Relaxed structures: ZrPt6Sn

In ZrPt6Sn, one Zr atom in 4 was replaced by Hf or W. All runs used one cell of 32 atoms, in which the atoms and the lattice relaxed.

ZrPt6Sn (P4/mmm), relaxed in r2SCAN:
{"group": "P4/mmm", "cell": {"a": 4.019, "c": 8.073}, "sites": [["Pt", "1c", 0.5, 0.5, 0], ["Pt", "1d", 0.5, 0.5, 0.5], ["Pt", "4i", 0, 0.5, 0.2456], ["Sn", "1b", 0, 0, 0.5], ["Zr", "1a", 0, 0, 0]]}

ZrPt6Sn (P4/mmm), relaxed in PBEsol:
{"group": "P4/mmm", "cell": {"a": 3.996, "c": 8.032}, "sites": [["Pt", "1c", 0.5, 0.5, 0], ["Pt", "1d", 0.5, 0.5, 0.5], ["Pt", "4i", 0, 0.5, 0.2453], ["Sn", "1b", 0, 0, 0.5], ["Zr", "1a", 0, 0, 0]]}

ZrPt6Sn (P4/mmm), relaxed in r2SCAN+SOC:
{"group": "P4/mmm", "cell": {"a": 4.017, "c": 8.067}, "sites": [["Pt", "1c", 0.5, 0.5, 0], ["Pt", "1d", 0.5, 0.5, 0.5], ["Pt", "4i", 0, 0.5, 0.246], ["Sn", "1b", 0, 0, 0.5], ["Zr", "1a", 0, 0, 0]]}

ZrPt6Sn (P4/mmm), relaxed in HSE06:
{"group": "P4/mmm", "cell": {"a": 4.009, "c": 8.046}, "sites": [["Pt", "1c", 0.5, 0.5, 0], ["Pt", "1d", 0.5, 0.5, 0.5], ["Pt", "4i", 0, 0.5, 0.2457], ["Sn", "1b", 0, 0, 0.5], ["Zr", "1a", 0, 0, 0]]}

Hf substituting for Zr in ZrPt6Sn (P4/mmm), 1 in 4, relaxed in r2SCAN:
{"group": "I4/mmm", "cell": {"a": 8.034, "c": 16.142}, "sites": [["Hf", "2a", 0, 0, 0], ["Pt", "8f", 0.25, 0.25, 0.25], ["Pt", "8h", 0.2497, 0.2497, 0], ["Pt", "16n", 0, 0.2494, 0.1225], ["Pt", "16n", 0, 0.2503, 0.3772], ["Sn", "4d", 0, 0.5, 0.25], ["Sn", "4e", 0, 0, 0.2502], ["Zr", "2b", 0, 0, 0.5], ["Zr", "4c", 0, 0.5, 0]]}

Hf substituting for Zr in ZrPt6Sn (P4/mmm), 1 in 4, relaxed in PBEsol:
{"group": "I4/mmm", "cell": {"a": 7.989, "c": 16.06}, "sites": [["Hf", "2a", 0, 0, 0], ["Pt", "8f", 0.25, 0.25, 0.25], ["Pt", "8h", 0.2498, 0.2498, 0], ["Pt", "16n", 0, 0.2496, 0.1225], ["Pt", "16n", 0, 0.2502, 0.3774], ["Sn", "4d", 0, 0.5, 0.25], ["Sn", "4e", 0, 0, 0.2502], ["Zr", "2b", 0, 0, 0.5], ["Zr", "4c", 0, 0.5, 0]]}

Hf substituting for Zr in ZrPt6Sn (P4/mmm), 1 in 4, relaxed in r2SCAN+SOC:
{"group": "I4/mmm", "cell": {"a": 8.03, "c": 16.129}, "sites": [["Hf", "2a", 0, 0, 0], ["Pt", "8f", 0.25, 0.25, 0.25], ["Pt", "8h", 0.2497, 0.2497, 0], ["Pt", "16n", 0, 0.2493, 0.1227], ["Pt", "16n", 0, 0.2503, 0.377], ["Sn", "4d", 0, 0.5, 0.25], ["Sn", "4e", 0, 0, 0.2503], ["Zr", "2b", 0, 0, 0.5], ["Zr", "4c", 0, 0.5, 0]]}

Hf substituting for Zr in ZrPt6Sn (P4/mmm), 1 in 4, relaxed in HSE06:
{"group": "I4/mmm", "cell": {"a": 8.014, "c": 16.09}, "sites": [["Hf", "2a", 0, 0, 0], ["Pt", "8f", 0.25, 0.25, 0.25], ["Pt", "8h", 0.2499, 0.2499, 0], ["Pt", "16n", 0, 0.2497, 0.1227], ["Pt", "16n", 0, 0.2502, 0.3772], ["Sn", "4d", 0, 0.5, 0.25], ["Sn", "4e", 0, 0, 0.2502], ["Zr", "2b", 0, 0, 0.5], ["Zr", "4c", 0, 0.5, 0]]}

W substituting for Zr in ZrPt6Sn (P4/mmm), 1 in 4, relaxed in r2SCAN:
{"group": "I4/mmm", "cell": {"a": 8.027, "c": 16.095}, "sites": [["Pt", "8f", 0.25, 0.25, 0.25], ["Pt", "8h", 0.2457, 0.2457, 0], ["Pt", "16n", 0, 0.2454, 0.1206], ["Pt", "16n", 0, 0.2513, 0.3779], ["Sn", "4d", 0, 0.5, 0.25], ["Sn", "4e", 0, 0, 0.252], ["W", "2a", 0, 0, 0], ["Zr", "2b", 0, 0, 0.5], ["Zr", "4c", 0, 0.5, 0]]}

W substituting for Zr in ZrPt6Sn (P4/mmm), 1 in 4, relaxed in PBEsol:
{"group": "I4/mmm", "cell": {"a": 7.983, "c": 16.015}, "sites": [["Pt", "8f", 0.25, 0.25, 0.25], ["Pt", "8h", 0.246, 0.246, 0], ["Pt", "16n", 0, 0.2457, 0.1207], ["Pt", "16n", 0, 0.2512, 0.378], ["Sn", "4d", 0, 0.5, 0.25], ["Sn", "4e", 0, 0, 0.2519], ["W", "2a", 0, 0, 0], ["Zr", "2b", 0, 0, 0.5], ["Zr", "4c", 0, 0.5, 0]]}

W substituting for Zr in ZrPt6Sn (P4/mmm), 1 in 4, relaxed in r2SCAN+SOC:
{"group": "I4/mmm", "cell": {"a": 8.022, "c": 16.086}, "sites": [["Pt", "8f", 0.25, 0.25, 0.25], ["Pt", "8h", 0.2458, 0.2458, 0], ["Pt", "16n", 0, 0.2453, 0.1208], ["Pt", "16n", 0, 0.2513, 0.3777], ["Sn", "4d", 0, 0.5, 0.25], ["Sn", "4e", 0, 0, 0.252], ["W", "2a", 0, 0, 0], ["Zr", "2b", 0, 0, 0.5], ["Zr", "4c", 0, 0.5, 0]]}

W substituting for Zr in ZrPt6Sn (P4/mmm), 1 in 4, relaxed in HSE06:
{"group": "I4/mmm", "cell": {"a": 8.006, "c": 16.036}, "sites": [["Pt", "8f", 0.25, 0.25, 0.25], ["Pt", "8h", 0.2454, 0.2454, 0], ["Pt", "16n", 0, 0.2452, 0.1207], ["Pt", "16n", 0, 0.2514, 0.3781], ["Sn", "4d", 0, 0.5, 0.25], ["Sn", "4e", 0, 0, 0.2521], ["W", "2a", 0, 0, 0], ["Zr", "2b", 0, 0, 0.5], ["Zr", "4c", 0, 0.5, 0]]}
